Relaxed structures: La3MoO6

One point defect at a time was put into La3MoO6: Mo vacancy (site 1 of 2); Cu interstitial; H interstitial. The perfect cell has 40 atoms. Its lattice was held, and the atoms relaxed.

A neutral Mo vacancy (site 1 of 2) in La3MoO6 (R-3), 40-atom cell, spin-polarized, not the ground state, relaxed in HSE06:
39
Lattice="-5.0303 -2.9043 7.4225 0 -5.8085 -7.4225 5.0303 -2.9043 7.4225" pbc="T T T"
O -0.942 -6.998 -2.969
O -0.573 -4.163 -2.995
O 1.782 -6.083 -2.804
Mo 0.01 -5.809 -1.898
O -1.848 -5.567 -0.897
O 0.6 -7.488 -0.786
O 0.925 -4.563 -0.771
O 3.04 -8.379 1.07
O 0.848 -1.83 1.421
La 0.808 -8.136 1.542
O -3.815 -7.219 1.512
La -2.453 -5.374 1.475
La -1.432 -1.844 1.547
La 4.178 -6.552 2.025
La 1.676 -3.862 2.01
La -2.649 -9.064 2.266
O -1.113 -7.149 2.506
O -0.693 -4.163 2.51
O 1.747 -6.187 2.652
Mo -0.061 -5.818 3.711
O 1.134 -4.361 4.773
O 0.512 -7.456 4.891
O -1.767 -5.569 4.957
La 1.457 -9.742 5.171
La -4.17 -5.111 5.271
La 2.772 -2.547 5.592
La 2.427 -6.287 5.683
La -0.857 -3.469 5.793
O -3.105 -3.145 5.771
La -1.618 -7.69 5.995
O -0.651 -9.753 6.107
O 3.848 -4.561 6.309
O 1.788 -6.124 8.036
O -0.695 -4.182 8.199
O -1.209 -7.21 8.317
Mo 0.029 -5.794 9.308
O 1.206 -4.443 10.203
O 0.628 -7.411 10.335
O -1.667 -5.477 10.592

A neutral Mo vacancy (site 1 of 2) in La3MoO6 (R-3), 40-atom cell, spin-polarized, not the ground state, relaxed in PBEsol:
39
Lattice="-5.0542 -2.918 7.1147 0 -5.8361 -7.1147 5.0542 -2.918 7.1147" pbc="T T T"
O -1.053 -7.075 -2.87
O 1.71 -6.137 -2.87
O -0.537 -4.191 -2.896
Mo 0.002 -5.835 -1.858
O -1.79 -5.547 -0.753
O 0.631 -7.529 -0.747
O 1.066 -4.543 -0.731
O 0.823 -1.915 1.041
O 3.031 -8.469 1.083
O -3.793 -7.147 1.073
La -2.49 -5.326 1.645
La -1.45 -1.856 1.608
La 0.816 -8.25 1.654
La 4.202 -6.551 1.732
La -2.704 -9.113 1.794
La 1.707 -3.92 1.757
O -1.181 -7.221 2.502
O 1.794 -6.196 2.531
O -0.614 -4.111 2.518
Mo -0.01 -5.843 3.552
O 0.579 -7.56 4.607
O -1.795 -5.51 4.605
O 1.193 -4.436 4.567
La 2.729 -2.565 5.347
La 1.449 -9.818 5.389
La 2.489 -6.349 5.412
La -4.193 -5.133 5.359
La -0.808 -3.432 5.434
La -1.686 -7.738 5.473
O -3.036 -3.195 5.924
O -0.779 -9.765 6.048
O 3.806 -4.555 6.061
O -1.161 -7.21 7.848
O 1.829 -6.138 7.803
O -0.631 -4.181 7.84
Mo 0.015 -5.828 8.963
O 0.55 -7.455 9.986
O -1.739 -5.474 10.043
O 1.127 -4.537 9.966

A neutral Mo vacancy (site 1 of 2) in La3MoO6 (R-3), 40-atom cell, spin-polarized, not the ground state, relaxed in r2SCAN:
39
Lattice="-5.0772 -2.9313 7.2963 0 -5.8626 -7.2963 5.0772 -2.9313 7.2963" pbc="T T T"
O -0.547 -4.216 -2.968
O -0.985 -7.075 -2.944
O 1.764 -6.147 -2.831
Mo 0.009 -5.86 -1.888
O 0.608 -7.558 -0.765
O -1.838 -5.601 -0.848
O 0.972 -4.607 -0.743
O 3.044 -8.493 1.055
O 0.849 -1.88 1.245
O -3.831 -7.252 1.315
La -2.484 -5.387 1.545
La 0.815 -8.246 1.604
La -1.45 -1.867 1.59
La 4.226 -6.606 1.856
La 1.707 -3.907 1.914
La -2.695 -9.156 2.067
O -1.152 -7.225 2.511
O -0.668 -4.163 2.535
O 1.792 -6.232 2.603
Mo -0.035 -5.87 3.647
O 1.172 -4.417 4.691
O 0.544 -7.568 4.762
O -1.786 -5.584 4.807
La 1.449 -9.852 5.276
La -4.214 -5.16 5.308
La 2.775 -2.573 5.518
La 2.475 -6.358 5.552
La -0.842 -3.475 5.635
La -1.661 -7.757 5.779
O -3.114 -3.192 5.818
O -0.717 -9.816 6.147
O 3.862 -4.598 6.199
O 1.834 -6.173 7.935
O -1.204 -7.254 8.116
O -0.674 -4.209 8.05
Mo 0.027 -5.848 9.172
O 1.185 -4.517 10.126
O 0.6 -7.49 10.196
O -1.715 -5.504 10.386

A neutral Cu interstitial in La3MoO6 (R-3), 40-atom cell, spin-polarized, not the ground state, relaxed in HSE06:
41
Lattice="-5.0303 -2.9043 7.4225 0 -5.8085 -7.4225 5.0303 -2.9043 7.4225" pbc="T T T"
O -1.249 -7.319 -2.943
O 1.805 -6.084 -2.854
O -0.715 -4.093 -2.922
Mo -0.107 -5.832 -1.805
O -1.997 -5.544 -0.808
O 0.482 -7.563 -0.658
O 1.105 -4.458 -0.649
O 3.17 -8.521 1.058
O 0.57 -1.689 1.148
O -4.032 -7.442 1.211
La -2.556 -5.466 1.487
La 0.788 -8.139 1.625
La 1.434 -3.998 1.679
La -2.668 -9.147 2.238
La 4.057 -6.488 2.169
La -1.629 -1.986 2.173
O -1.237 -7.228 2.535
O -0.847 -4.191 2.494
O 1.765 -6.164 2.597
Mo -0.084 -5.835 3.716
O 0.652 -7.526 4.88
O 1.006 -4.392 4.915
O -1.817 -5.561 4.992
La 1.494 -9.727 5.189
La -4.081 -5.449 5.392
La 2.317 -2.407 5.465
La 2.38 -6.216 5.786
La -1.516 -7.743 5.905
O 3.932 -4.23 5.936
La -1.018 -3.517 5.908
O -0.705 -10.008 6.209
O -3.372 -3.211 6.184
Mo 4.97 -2.949 7.357
O 1.796 -6.11 8.128
O -1.225 -7.329 8.22
O -0.797 -4.068 8.228
Mo -0.035 -5.802 9.149
O 1.134 -4.361 10.294
O 0.611 -7.622 10.378
O -1.97 -5.543 10.423
Cu -0.866 -6.795 11.418

A neutral Cu interstitial in La3MoO6 (R-3), 40-atom cell, spin-polarized, not the ground state, relaxed in PBEsol:
41
Lattice="-5.0542 -2.918 7.1147 0 -5.8361 -7.1147 5.0542 -2.918 7.1147" pbc="T T T"
O -1.249 -7.244 -2.829
O 1.727 -6.185 -2.772
O -0.621 -4.21 -2.83
Mo -0.119 -5.871 -1.725
O -1.948 -5.519 -0.738
O 0.397 -7.518 -0.583
O 1.077 -4.601 -0.606
O 3.116 -8.56 0.918
O 0.58 -1.79 0.942
O -3.99 -7.413 1.044
La -2.522 -5.485 1.585
La 0.772 -8.169 1.723
La 1.482 -3.981 1.721
La 4.091 -6.49 1.928
La -2.683 -9.202 2.025
La -1.663 -1.982 1.983
O -1.295 -7.34 2.581
O 1.834 -6.15 2.646
O -0.81 -4.122 2.557
Mo -0.081 -5.862 3.581
O 0.624 -7.647 4.535
O 1.057 -4.343 4.594
O -1.896 -5.603 4.659
La 1.507 -9.77 5.122
La -4.122 -5.47 5.313
La 2.371 -6.258 5.366
La 2.327 -2.428 5.356
La -1.572 -7.81 5.516
La -0.999 -3.543 5.507
O 3.923 -4.285 5.746
O -3.333 -3.245 6.013
O -0.738 -9.989 6.077
Mo 4.99 -2.959 7.05
O -1.262 -7.286 7.836
O 1.755 -6.162 7.759
O -0.72 -4.115 7.845
Mo -0.015 -5.818 8.757
O 1.165 -4.449 9.917
O 0.586 -7.659 9.966
O -1.909 -5.501 10.025
Cu -0.882 -6.842 10.943

A neutral Cu interstitial in La3MoO6 (R-3), 40-atom cell, spin-polarized, not the ground state, relaxed in r2SCAN:
41
Lattice="-5.0772 -2.9313 7.2963 0 -5.8626 -7.2963 5.0772 -2.9313 7.2963" pbc="T T T"
O -1.27 -7.362 -2.913
O -0.689 -4.134 -2.888
O 1.802 -6.175 -2.818
Mo -0.105 -5.889 -1.775
O -2.005 -5.572 -0.784
O 0.453 -7.629 -0.627
O 1.129 -4.532 -0.617
O 3.163 -8.6 0.983
O 0.581 -1.737 1.065
O -4.055 -7.49 1.156
La -2.588 -5.508 1.509
La 0.784 -8.218 1.656
La 1.465 -4.021 1.699
La 4.092 -6.539 2.085
La -1.654 -2.001 2.092
La -2.694 -9.24 2.156
O -0.857 -4.22 2.523
O -1.272 -7.307 2.559
O 1.786 -6.209 2.602
Mo -0.087 -5.891 3.656
O 0.656 -7.61 4.73
O 1.029 -4.426 4.773
O -1.843 -5.617 4.868
La 1.514 -9.817 5.148
La -4.12 -5.498 5.357
La 2.341 -2.434 5.429
La 2.416 -6.285 5.631
La -1.549 -7.827 5.754
La -1.019 -3.543 5.751
O 3.963 -4.282 5.855
O -0.717 -10.08 6.143
O -3.381 -3.24 6.118
Mo 5.016 -2.973 7.231
O 1.809 -6.182 7.972
O -1.249 -7.377 8.069
O -0.786 -4.106 8.075
Mo -0.032 -5.851 8.987
O 1.153 -4.427 10.132
O 0.601 -7.688 10.219
O -1.955 -5.572 10.269
Cu -0.87 -6.853 11.233

A neutral H interstitial in La3MoO6 (R-3), 40-atom cell, spin-polarized, not the ground state, relaxed in HSE06:
{"group": "R3", "cell": {"a": 10.061, "c": 22.267}, "sites": [["H", "3a", 0, 0, 0.3395], ["La", "9b", 0.0394, 0.7753, 0.8999], ["La", "9b", 0.0419, 0.7797, 0.3998], ["La", "9b", 0.1092, 0.4013, 0.2664], ["La", "9b", 0.1117, 0.4022, 0.7682], ["Mo", "3a", 0, 0, 0.0004], ["Mo", "3a", 0, 0, 0.2612], ["Mo", "3a", 0, 0, 0.5006], ["Mo", "3a", 0, 0, 0.7496], ["O", "9b", 0.0285, 0.8443, 0.5555], ["O", "9b", 0.029, 0.8438, 0.0562], ["O", "9b", 0.0321, 0.8269, 0.7967], ["O", "9b", 0.0348, 0.8172, 0.2952], ["O", "9b", 0.1591, 0.4604, 0.3699], ["O", "9b", 0.1718, 0.4728, 0.8735], ["O", "9b", 0.1731, 0.4777, 0.114], ["O", "9b", 0.1762, 0.4824, 0.6113]]}

A neutral H interstitial in La3MoO6 (R-3), 40-atom cell, spin-polarized, not the ground state, relaxed in PBEsol:
{"group": "R3", "cell": {"a": 10.108, "c": 21.344}, "sites": [["H", "3a", 0, 0, 0.3449], ["La", "9b", 0.0407, 0.7761, 0.9037], ["La", "9b", 0.0435, 0.781, 0.4036], ["La", "9b", 0.1088, 0.3989, 0.2617], ["La", "9b", 0.1123, 0.4004, 0.7638], ["Mo", "3a", 0, 0, 0.0003], ["Mo", "3a", 0, 0, 0.2617], ["Mo", "3a", 0, 0, 0.5004], ["Mo", "3a", 0, 0, 0.7492], ["O", "9b", 0.029, 0.8415, 0.5521], ["O", "9b", 0.0302, 0.8403, 0.052], ["O", "9b", 0.0352, 0.8307, 0.7973], ["O", "9b", 0.0391, 0.8219, 0.2957], ["O", "9b", 0.1636, 0.461, 0.3688], ["O", "9b", 0.1688, 0.4725, 0.1189], ["O", "9b", 0.1728, 0.4783, 0.6152], ["O", "9b", 0.1772, 0.4737, 0.872]]}

A neutral H interstitial in La3MoO6 (R-3), 40-atom cell, spin-polarized, not the ground state, relaxed in r2SCAN:
{"group": "R3", "cell": {"a": 10.154, "c": 21.889}, "sites": [["H", "3a", 0, 0, 0.3416], ["La", "9b", 0.0401, 0.7756, 0.9019], ["La", "9b", 0.0429, 0.7801, 0.4018], ["La", "9b", 0.1091, 0.4002, 0.2639], ["La", "9b", 0.112, 0.4014, 0.766], ["Mo", "3a", 0, 0, 0.0004], ["Mo", "3a", 0, 0, 0.2615], ["Mo", "3a", 0, 0, 0.5005], ["Mo", "3a", 0, 0, 0.7494], ["O", "9b", 0.0287, 0.8427, 0.5537], ["O", "9b", 0.0294, 0.8418, 0.0543], ["O", "9b", 0.0337, 0.829, 0.7971], ["O", "9b", 0.037, 0.8193, 0.2956], ["O", "9b", 0.1612, 0.4609, 0.3692], ["O", "9b", 0.1709, 0.475, 0.1162], ["O", "9b", 0.1743, 0.4803, 0.6132], ["O", "9b", 0.1746, 0.4735, 0.8728]]}
